Relaxed structures: In2CS

In strained In2CS, one In atom in 18 (4-fold site) was replaced by Si or Ti. All runs used one cell of 36 atoms, in which the atoms and the lattice normal to the strained plane relaxed.

In2CS (P3m1), under +1% of biaxial strain in the (0001) plane (on the ordered crystal's own axes), relaxed in PBEsol:
{"group": "P3m1", "cell": {"a": 3.828, "c": 6.588}, "sites": [["C", "1b", "1/3", "2/3", 0.1165], ["In", "1b", "1/3", "2/3", 0.4434], ["In", "1c", "2/3", "1/3", 0.0541], ["S", "1c", "2/3", "1/3", 0.6381]]}

Si substituting for In (4-fold site) in In2CS (P3m1), under +1% of biaxial strain in the (0001) plane (on the ordered crystal's own axes), 1 in 18, relaxed in PBEsol:
{"group": "R3m", "cell": {"a": 11.484, "c": 19.654}, "sites": [["C", "3a", 0, 0, 0.1492], ["C", "3a", 0, 0, 0.4832], ["C", "3a", 0, 0, 0.834], ["C", "18c", 0.0006, 0.3339, 0.1489], ["In", "3a", 0, 0, 0.2588], ["In", "3a", 0, 0, 0.5927], ["In", "9b", 0.1105, 0.221, 0.1285], ["In", "9b", 0.1106, 0.2212, 0.4615], ["In", "9b", 0.1109, 0.5555, 0.4661], ["In", "18c", 0.0009, 0.3314, 0.5921], ["S", "9b", 0.0982, 0.1963, 0.9824], ["S", "9b", 0.1106, 0.2212, 0.6596], ["S", "9b", 0.1109, 0.2218, 0.3239], ["Si", "3a", 0, 0, 0.9256]]}

Ti substituting for In (4-fold site) in In2CS (P3m1), under +1% of biaxial strain in the (0001) plane (on the ordered crystal's own axes), 1 in 18, spin-polarized, relaxed in PBEsol:
{"group": "R3m", "cell": {"a": 11.484, "c": 19.599}, "sites": [["C", "3a", 0, 0, 0.1469], ["C", "3a", 0, 0, 0.483], ["C", "3a", 0, 0, 0.8322], ["C", "18c", 0.0011, 0.3343, 0.149], ["In", "3a", 0, 0, 0.2565], ["In", "3a", 0, 0, 0.5926], ["In", "9b", 0.1108, 0.2215, 0.4613], ["In", "9b", 0.1109, 0.5554, 0.7933], ["In", "9b", 0.111, 0.5555, 0.4665], ["In", "18c", 0.0001, 0.3306, 0.5924], ["S", "9b", 0.1079, 0.2159, 0.9855], ["S", "9b", 0.1102, 0.2205, 0.6593], ["S", "9b", 0.1104, 0.2208, 0.323], ["Ti", "3a", 0, 0, 0.9306]]}
